Computed properties of Au2InGaS4 (I-42m)

Au2InGaS4 was derived from Cu2InGaS4 (I-42m) by replacing Cu by Au.

Method
The geometry is from r2SCAN (VASP, 520 eV cutoff) under symmetry constraints. Single-point runs followed with the hybrid HSE06 (VASP). Values from PBEsol (GPAW) and the machine-learned potential PET-MAD-S 1.6+D3(BJ) follow a separate relaxation.

Computing times, on virtual CPUs of a shared Intel Xeon server
Method | k-points | One run
r2SCAN (VASP) | 6×6×6 | not given
PBEsol (GPAW) | 6×6×6 | 3.1 min on 2 CPUs
SCAN (GPAW) | 6×6×6 | 9.1 min on 2 CPUs
LMBJ (VASP) | 6×6×6 | not given
HSE06 (VASP) | 3×3×3 | not given
PBE0 (VASP) | 3×3×3 | not given
PET-MAD-S 1.6+D3(BJ) | n/a | under 1 s on 1 CPU
One run is the wall time to compute the 8-atom cell from scratch, at fixed geometry with those k-points, plus any analysis of its bands, orbitals and charges, which differs between methods.

A machine-learned potential finds that this structure, once disturbed, distorts and gains at least 45 meV per atom. The formation energy's elemental references include the S8 molecule. Optical values are for the mean permittivity over polarisations, from direct transitions, broadened by 0.1 eV or more, and lack excitons, local fields and phonons. They have a k-mesh of their own (10×10×10), which can leave them a few per cent off. In tests on known crystals, the index and extinction at 193 nm were typically 0.1 off, and at times 0.6.

Structure
{"space_group": "I-42m (No. 121)", "abc_angstrom": [5.563, 5.563, 11.679], "angles": [90, 90, 90], "sites": [["S", "8i", 0.2653, 0.2653, 0.1182], ["Au", "4d", 0, 0.5, 0.25], ["Ga", "2b", 0, 0, 0.5], ["In", "2a", 0, 0, 0]]}

In has 4 S at 2.50 Å; Ga has 4 S at 2.31 Å; Au has 4 S at 2.50 Å.

Stability
At 0 K, PBEsol finds it unstable, with imaginary vibration at the zone centre (down to 31i cm⁻¹).

Properties
Property | r2SCAN | HSE06 | PBEsol | PET-MAD-S 1.6+D3(BJ)
Band gap (eV) | 0.00 | 0.49 | 0.00 | n/a
Formation energy (eV/atom) | −0.408 | n/a | −0.325 | −0.450
Volume per atom (Å³) | 22.59 | n/a | 22.41 | 22.19
Reflectance at 589 nm (%) | 24.6 | n/a | 26.4 | n/a
Refractive index at 589 nm | 2.84 | n/a | 2.85 | n/a
Extinction coefficient at 193 nm | 1.76 | n/a | 1.87 | n/a

It has no band gap in r2SCAN. PBE0 typically makes a semiconductor's gap 0.5 eV too wide. The hybrid PBE0 in the program VASP disagrees on the band gap, giving 1.11 eV.